Crystal record: CaGe2S3 (I4/mmm)

CaGe2S3 was derived from CaSn2S3 (I4/mmm) by replacing Sn by Ge.

How was it computed?
The geometry is from HSE06 (VASP, 500 eV cutoff) under symmetry constraints. Values from r2SCAN (VASP) and the machine-learned potential PET-OMAD-S follow a separate relaxation.

Computing times, on virtual CPUs of a shared Intel Xeon server
Method | k-points | One run
HSE06 (VASP) | 4×4×4 | 7.5 min on 6 CPUs
r2SCAN (VASP) | 6×6×6 | 2.1 min on 1 CPU
TASK (VASP) | 6×6×6 | 5.5 min on 1 CPU
PET-OMAD-S | n/a | under 1 s on 1 CPU
One run is the wall time to compute the 6-atom cell from scratch, at fixed geometry with those k-points, plus any analysis of its bands, orbitals and charges, which differs between methods. Semilocal runs correct the energies, forces and stresses of HSE06 (VASP) for a coarse k-mesh, and a single run's time leaves them out.

A machine-learned potential finds that this structure, once disturbed, distorts and gains at least 33 meV per atom. The formation energy's elemental references include the S8 molecule. The HSE06 k-mesh is coarse, which can put its gap about 0.05 eV off.

Where are the atoms?
data_CaGe2S3
_symmetry_space_group_name_H-M 'I4/mmm'
_symmetry_Int_Tables_number 139
_cell_length_a 3.893
_cell_length_b 3.893
_cell_length_c 16.668
_cell_angle_alpha 90
_cell_angle_beta 90
_cell_angle_gamma 90
loop_
_atom_site_label
_atom_site_fract_x
_atom_site_fract_y
_atom_site_fract_z
S1 0 0 0.5
S2 0 0 0.1723
Ca1 0 0 0
Ge1 0 0 0.329

What is known of its stability?
At 0 K, PBEsol in the program VASP finds it unstable, with imaginary vibration at the zone centre (down to 111i cm⁻¹).

What does the calculation predict?
Band gap (eV): HSE06 gives 0.97, r2SCAN gives 0.69
Formation energy (eV/atom): HSE06 gives −0.816, r2SCAN gives −0.892, PET-OMAD-S gives −0.904
Volume per atom (Å³): HSE06 gives 21.05, r2SCAN gives 21.07, PET-OMAD-S gives 20.33
Harmonic-mean electron mass (m_e): HSE06 gives 0.165, r2SCAN gives 0.155
Harmonic-mean hole mass (m_e): HSE06 gives 0.12, r2SCAN gives 0.10

In HSE06 the gap is direct. LDA in the program GPAW disagrees on the band gap, giving 0.38 eV. PBEsol in the program VASP disagrees on the band gap, giving 0.44 eV. GLLB-SC in the program GPAW has no result, as it didn't converge within the allowed steps.